Relaxed structures: CdBiO2Cl

In a sheet of CdBiO2Cl, every O atom was replaced by S or Se. Each began in the structure of CdBiO2Cl, and the atoms and the in-plane lattice relaxed within its symmetry.

A sheet of CdBiS2Cl, relaxed in PBEsol (VASP):
10
Lattice="0 5.5676 0 -7.9468 0 0 0 0 20.0838" pbc="T T F"
Cl -2.326 1.392 7.161
Bi -4.776 1.392 8.79
Cd -1.046 1.392 9.25
S -4.738 4.176 9.261
S -1.139 4.176 9.665
S -6.808 1.392 10.419
S -3.209 1.392 10.822
Cd -6.901 4.176 10.833
Bi -3.171 4.176 11.294
Cl -5.62 4.176 12.923

A sheet of CdBiSe2Cl, relaxed in PBEsol (VASP):
10
Lattice="0 5.8939 0 -8.1329 0 0 0 0 20.4431" pbc="T T F"
Cl -2.402 1.473 7.363
Bi -4.867 1.473 8.99
Se -4.875 4.42 9.304
Cd -1.082 1.473 9.431
Se -1.155 4.42 9.725
Se -6.978 1.473 10.719
Cd -7.051 4.42 11.012
Se -3.258 1.473 11.139
Bi -3.266 4.42 11.453
Cl -5.731 4.42 13.08
